Trigonal BaOsFeO6 from first principles

This crystal was modelled from BaOsFeO6 (P312) by rearranging the Fe and Os atoms into a pattern of space group P-31m.

How was it computed?
We optimised the atoms and lattice with plane-wave r2SCAN in VASP, keeping the symmetry. For comparison we relaxed it with the machine-learned potential PET-OMat-S.

Computing times, on virtual CPUs of a shared Intel Xeon server
Method | k-points | One run
r2SCAN (VASP) | 7×7×3 | not given
MS-B86bl (VASP) | 7×7×3 | not given
HSE06 (VASP) | 4×4×2 | not given
PET-OMat-S | n/a | under 1 s on 1 CPU
PBEsol+DMFT (w2dynamics) | 8×8×4 | 15 min on 8 CPUs
One run is the wall time to compute the 18-atom cell from scratch, at fixed geometry with those k-points, plus any analysis of its bands, orbitals and charges, which differs between methods. DMFT's k-points and times are for primitive cells, which can have fewer atoms, and one run covers its bands and all the iterations of its loop.

r2SCAN tends to overstate a metal's moments. The density of states is a broadened average over interpolated bands, and can be 20% or more from the value at the Fermi level itself. The spins were started parallel, and another order may lie lower.

Where are the atoms?
data_BaOsFeO6
_symmetry_space_group_name_H-M 'P-31m'
_symmetry_Int_Tables_number 162
_cell_length_a 5.16
_cell_length_b 5.16
_cell_length_c 11.27
_cell_angle_alpha 90
_cell_angle_beta 90
_cell_angle_gamma 120
loop_
_atom_site_label
_atom_site_fract_x
_atom_site_fract_y
_atom_site_fract_z
O1 0 0.4007 0.0914
O2 0 0.3785 0.5941
Fe1 0.3333 0.6667 0
Os1 0.3333 0.6667 0.5
Ba1 0 0 0.2307

What does the calculation predict?
Property | r2SCAN | PET-OMat-S
Formation energy (eV/atom) | −1.638 | n/a
Spin moment per atom (μB) | 0.30 | n/a
Volume per atom (Å³) | 14.44 | 15.29
Bulk modulus (GPa) | n/a | 65
Density of states within 0.4 eV of E_F (states/eV per atom) | 0.42 | n/a

It has no band gap in r2SCAN, and the states at the Fermi level are mainly Os d, Fe d and O p. Dynamical mean-field theory (PBEsol+DMFT in w2dynamics; U = 7.2 eV and J = 0.82 eV on Fe d; a static U of 8 eV on O p) describes the paramagnet at 600 K. Such results depend on U and J, and some true Mott insulators stay metals. The paramagnet is a metal whose carriers scatter off the localised d electrons of Fe, so no mass enhancement is given. It has unscreened d moments of up to 3.0 μB.

What is known of its stability?
At 0 K, PET-OMat-S finds no imaginary vibration in a supercell of 72 atoms. In r2SCAN another ordering, of space group P312, lies 71 meV/atom lower.